Monoclinic SrTeF6 from first principles

The starting structure is a calculated one from the Alexandria database (agm003764113).

GPAW relaxed the cell in PBEsol, with GPAW's PBE PAW data sets, plane waves to 600 eV, Gaussian smearing of 0.02 eV. That geometry also served for the hybrid HSE06 (VASP) and TASK (VASP). A copy was also relaxed with the machine-learned potential SevenNet-0.

Computing times, on virtual CPUs of a shared Intel Xeon server
Method | k-points | One run
PBEsol (GPAW) | 5×5×5 | 3.6 min on 2 CPUs
TASK (VASP) | 5×5×5 | not given
HSE06 (VASP) | 3×3×3 | not given
DD-r2SCANH (VASP) | 3×3×3 | not given
SevenNet-0 | n/a | under 1 s on 1 CPU
One run is the wall time to compute the 8-atom cell from scratch, at fixed geometry with those k-points, plus any analysis of its bands, orbitals and charges, which differs between methods. One run of DD-r2SCANH (VASP) leaves out the run for its permittivity.

Spin-orbit coupling is left out of the properties listed below, though the crystal holds Te. TASK is a meta-GGA for band gaps, whose exchange depends strongly on the kinetic energy density, with LDA correlation.

Monoclinic, C2/m (No. 12), with a = 10.871 Å, b = 6.318 Å, c = 6.293 Å, β = 125.1°
F 4i (0.2692, 0, 0.230), 8j (0.0202, 0.269, 0.289)
Sr 2a (0, 0, 0)
Te 2d (0, 1/2, 1/2)

Sr has 6 F at 2.41 Å; Te has 6 F at 2.07 Å.

At 0 K, PBEsol finds a vibration that is very soft or unstable.

Property | PBEsol | HSE06 | SevenNet-0 | TASK
Band gap (eV) | 4.39 | 5.70 | n/a | 5.78
Formation energy (eV/atom) | −2.781 | n/a | −2.720 | n/a
Volume per atom (Å³) | 22.10 | n/a | 21.33 | n/a

In PBEsol the gap is direct; the valence edge is mainly F p and Te s; the conduction edge is mainly Te p and F p. The hybrid DD-r2SCANH in the program VASP disagrees on the band gap, giving 8.36 eV. Local-orbital LDA in the program SIESTA has no result, as its relaxation didn't settle in 14 steps. r2SCAN in the program GPAW has no result, as its relaxation didn't settle in 14 steps.